Relaxed structures: TiMo2NiGe8

Biaxial strain was applied to TiMo2NiGe8 in the (010) plane. Positive strain is tensile. Indices refer to the conventional cell of the ordered crystal (Pm). The atoms and the rest of the lattice relaxed, so that the only stress is the imposed one.

TiMo2NiGe8 (Pm), -1% biaxial strain in the (010) plane, relaxed in PBE (VASP):
{"group": "Pm", "cell": {"a": 6.524, "b": 3.527, "c": 8.411, "beta": 94.72}, "sites": [["Ge", "1a", 0.3372, 0, 0.4326], ["Ge", "1a", 0.4521, 0, 0.8499], ["Ge", "1a", 0.9099, 0, 0.0718], ["Ge", "1a", 0.9254, 0, 0.6428], ["Ge", "1b", 0.161, 0.5, 0.971], ["Ge", "1b", 0.5752, 0.5, 0.1141], ["Ge", "1b", 0.6085, 0.5, 0.5461], ["Ge", "1b", 0.9984, 0.5, 0.3949], ["Mo", "1a", 0.7102, 0, 0.3326], ["Mo", "1b", 0.2409, 0.5, 0.6631], ["Ni", "1a", 0.3155, 0, 0.1416], ["Ti", "1b", 0.7657, 0.5, 0.8395]]}

TiMo2NiGe8 (Pm), -2% biaxial strain in the (010) plane, relaxed in PBE (VASP):
{"group": "Pm", "cell": {"a": 6.458, "b": 3.554, "c": 8.326, "beta": 94.72}, "sites": [["Ge", "1a", 0.3372, 0, 0.4347], ["Ge", "1a", 0.4525, 0, 0.8507], ["Ge", "1a", 0.9092, 0, 0.07], ["Ge", "1a", 0.925, 0, 0.6419], ["Ge", "1b", 0.0013, 0.5, 0.3917], ["Ge", "1b", 0.1601, 0.5, 0.9723], ["Ge", "1b", 0.5738, 0.5, 0.1149], ["Ge", "1b", 0.6093, 0.5, 0.5454], ["Mo", "1a", 0.7107, 0, 0.3323], ["Mo", "1b", 0.241, 0.5, 0.6641], ["Ni", "1a", 0.3141, 0, 0.1427], ["Ti", "1b", 0.7656, 0.5, 0.8392]]}

TiMo2NiGe8 (Pm), -3% biaxial strain in the (010) plane, relaxed in PBE (VASP):
{"group": "Pm", "cell": {"a": 6.392, "b": 3.583, "c": 8.241, "beta": 94.72}, "sites": [["Ge", "1a", 0.3371, 0, 0.4367], ["Ge", "1a", 0.4529, 0, 0.8513], ["Ge", "1a", 0.9083, 0, 0.0681], ["Ge", "1a", 0.9247, 0, 0.6414], ["Ge", "1b", 0.004, 0.5, 0.3887], ["Ge", "1b", 0.1596, 0.5, 0.9739], ["Ge", "1b", 0.5728, 0.5, 0.1159], ["Ge", "1b", 0.6098, 0.5, 0.5444], ["Mo", "1a", 0.7114, 0, 0.3322], ["Mo", "1b", 0.2411, 0.5, 0.6649], ["Ni", "1a", 0.3129, 0, 0.1437], ["Ti", "1b", 0.7655, 0.5, 0.839]]}

TiMo2NiGe8 (Pm), -3% biaxial strain in the (010) plane, other dimensions held, relaxed in PBE (VASP):
{"group": "Pm", "cell": {"a": 6.392, "b": 3.501, "c": 8.241, "beta": 94.72}, "sites": [["Ge", "1a", 0.3374, 0, 0.4367], ["Ge", "1a", 0.4536, 0, 0.8521], ["Ge", "1a", 0.9076, 0, 0.0695], ["Ge", "1a", 0.9246, 0, 0.6403], ["Ge", "1b", 0.0074, 0.5, 0.3857], ["Ge", "1b", 0.1589, 0.5, 0.9722], ["Ge", "1b", 0.5722, 0.5, 0.1149], ["Ge", "1b", 0.6108, 0.5, 0.546], ["Mo", "1a", 0.711, 0, 0.3321], ["Mo", "1b", 0.241, 0.5, 0.6652], ["Ni", "1a", 0.3099, 0, 0.146], ["Ti", "1b", 0.7657, 0.5, 0.8393]]}
